Relaxed structures: InGa3P3As

In InGa3P3As, every P atom was replaced by N or Sb. Each began in the structure of InGa3P3As, and the atoms and the lattice relaxed within its symmetry.

InGa3P3As (P3m1), relaxed in r2SCAN (our DFT code):
{"group": "P3m1", "cell": {"a": 3.959, "c": 13.093}, "sites": [["As", "1b", "1/3", "2/3", 0.6831], ["Ga", "1b", "1/3", "2/3", 0.4952], ["Ga", "1c", "2/3", "1/3", 0.256], ["Ga", "1c", "2/3", "1/3", 0.7478], ["In", "1b", "1/3", "2/3", 0.0029], ["P", "1b", "1/3", "2/3", 0.198], ["P", "1c", "2/3", "1/3", 0.4375], ["P", "1c", "2/3", "1/3", 0.9276]]}

InGa3P3As (P3m1), relaxed in LDA (GPAW):
{"group": "P3m1", "cell": {"a": 3.931, "c": 12.983}, "sites": [["As", "1b", "1/3", "2/3", 0.6834], ["Ga", "1b", "1/3", "2/3", 0.4952], ["Ga", "1c", "2/3", "1/3", 0.2549], ["Ga", "1c", "2/3", "1/3", 0.7482], ["In", "1b", "1/3", "2/3", 0.0029], ["P", "1b", "1/3", "2/3", 0.1968], ["P", "1c", "2/3", "1/3", 0.4373], ["P", "1c", "2/3", "1/3", 0.9292]]}

InGa3P3As (P3m1), relaxed in BEEF-vdW (VASP):
{"group": "P3m1", "cell": {"a": 4.017, "c": 13.279}, "sites": [["As", "1b", "1/3", "2/3", 0.6832], ["Ga", "1b", "1/3", "2/3", 0.4946], ["Ga", "1c", "2/3", "1/3", 0.2555], ["Ga", "1c", "2/3", "1/3", 0.7487], ["In", "1b", "1/3", "2/3", 0.0028], ["P", "1b", "1/3", "2/3", 0.1977], ["P", "1c", "2/3", "1/3", 0.4369], ["P", "1c", "2/3", "1/3", 0.9285]]}

InGa3N3As (P3m1), relaxed in r2SCAN (our DFT code):
{"group": "P3m1", "cell": {"a": 3.459, "c": 11.527}, "sites": [["As", "1b", "1/3", "2/3", 0.6777], ["Ga", "1b", "1/3", "2/3", 0.4646], ["Ga", "1c", "2/3", "1/3", 0.2488], ["Ga", "1c", "2/3", "1/3", 0.7789], ["In", "1b", "1/3", "2/3", 0.0121], ["N", "1b", "1/3", "2/3", 0.2018], ["N", "1c", "2/3", "1/3", 0.4185], ["N", "1c", "2/3", "1/3", 0.9455]]}

InGa3N3As (P3m1), relaxed in LDA (GPAW):
{"group": "P3m1", "cell": {"a": 3.429, "c": 11.533}, "sites": [["As", "1b", "1/3", "2/3", 0.676], ["Ga", "1b", "1/3", "2/3", 0.4628], ["Ga", "1c", "2/3", "1/3", 0.2472], ["Ga", "1c", "2/3", "1/3", 0.7809], ["In", "1b", "1/3", "2/3", 0.0134], ["N", "1b", "1/3", "2/3", 0.2006], ["N", "1c", "2/3", "1/3", 0.4183], ["N", "1c", "2/3", "1/3", 0.9488]]}

InGa3N3As (P3m1), relaxed in BEEF-vdW (VASP):
{"group": "P3m1", "cell": {"a": 3.511, "c": 11.769}, "sites": [["As", "1b", "1/3", "2/3", 0.6778], ["Ga", "1b", "1/3", "2/3", 0.4639], ["Ga", "1c", "2/3", "1/3", 0.2486], ["Ga", "1c", "2/3", "1/3", 0.7803], ["In", "1b", "1/3", "2/3", 0.0126], ["N", "1b", "1/3", "2/3", 0.2012], ["N", "1c", "2/3", "1/3", 0.4179], ["N", "1c", "2/3", "1/3", 0.9457]]}

InGa3Sb3As (P3m1), relaxed in r2SCAN (our DFT code):
{"group": "P3m1", "cell": {"a": 4.316, "c": 14.31}, "sites": [["As", "1b", "1/3", "2/3", 0.6829], ["Ga", "1b", "1/3", "2/3", 0.5096], ["Ga", "1c", "2/3", "1/3", 0.2601], ["Ga", "1c", "2/3", "1/3", 0.7333], ["In", "1b", "1/3", "2/3", 0.9998], ["Sb", "1b", "1/3", "2/3", 0.197], ["Sb", "1c", "2/3", "1/3", 0.446], ["Sb", "1c", "2/3", "1/3", 0.9192]]}

InGa3Sb3As (P3m1), relaxed in LDA (GPAW):
{"group": "P3m1", "cell": {"a": 4.256, "c": 14.095}, "sites": [["As", "1b", "1/3", "2/3", 0.6837], ["Ga", "1b", "1/3", "2/3", 0.5091], ["Ga", "1c", "2/3", "1/3", 0.2595], ["Ga", "1c", "2/3", "1/3", 0.7337], ["In", "1b", "1/3", "2/3", 0], ["Sb", "1b", "1/3", "2/3", 0.1964], ["Sb", "1c", "2/3", "1/3", 0.4457], ["Sb", "1c", "2/3", "1/3", 0.9199]]}

InGa3Sb3As (P3m1), relaxed in BEEF-vdW (VASP):
{"group": "P3m1", "cell": {"a": 4.406, "c": 14.606}, "sites": [["As", "1b", "1/3", "2/3", 0.6828], ["Ga", "1b", "1/3", "2/3", 0.5093], ["Ga", "1c", "2/3", "1/3", 0.2598], ["Ga", "1c", "2/3", "1/3", 0.7338], ["In", "1b", "1/3", "2/3", 0.9997], ["Sb", "1b", "1/3", "2/3", 0.1969], ["Sb", "1c", "2/3", "1/3", 0.4458], ["Sb", "1c", "2/3", "1/3", 0.9199]]}
